Computed properties of PbSi3C4 (P-43m)

This crystal was built from SnSi3C4 (Amm2; itself made from SiC by substitution) by replacing Sn by Pb, then rearranging the Si and Pb atoms into a pattern of space group Ima2.

Method
We optimised the atoms and lattice with plane-wave PBEsol in GPAW, keeping the symmetry. We then ran the hybrid HSE06 (VASP) on the result. For comparison we relaxed it with the machine-learned potential PET-OMAD-S.

Computing times, on virtual CPUs of a shared server
Method | k-points | One run
PBEsol (GPAW) | 5×5×5 | 4.8 min on 2 CPUs
r2SCAN (VASP) | 5×5×5 | not given
HSE06 (VASP) | 3×3×3 | not given
PET-OMAD-S | n/a | under 1 s on 1 CPU
One run is the wall time to compute the 16-atom cell from scratch, at fixed geometry with those k-points, plus any analysis of its bands, orbitals and charges, which differs between methods.

The HSE06 k-mesh misses a band edge, which was reached by a step of 0.21 eV along the PBEsol bands. Spin-orbit coupling is left out of the properties listed below, though the crystal holds Pb. The formation energy's elemental references include diamond-cubic C.

Structure
data_PbSi3C4
_symmetry_space_group_name_H-M 'P-43m'
_symmetry_Int_Tables_number 215
_cell_length_a 4.573
_cell_length_b 4.573
_cell_length_c 4.573
_cell_angle_alpha 90
_cell_angle_beta 90
_cell_angle_gamma 90
loop_
_atom_site_label
_atom_site_fract_x
_atom_site_fract_y
_atom_site_fract_z
C1 0.2738 0.2738 0.2738
Si1 0 0.5 0.5
Pb1 0 0 0

Properties
Band gap (eV): PBEsol gives 2.00, HSE06 gives 2.83
Formation energy (eV/atom): PBEsol gives 0.302, PET-OMAD-S gives 0.326
Volume per atom (Å³): PBEsol gives 11.95, PET-OMAD-S gives 11.97
Bulk modulus (GPa): PBEsol gives 188, PET-OMAD-S gives 179
Harmonic-mean electron mass (m_e): PBEsol gives 0.554

In PBEsol the valence edge is mainly C p.

Stability
At 0 K, PBEsol finds no imaginary vibration at the zone centre. In PBEsol it is unstable against its elements.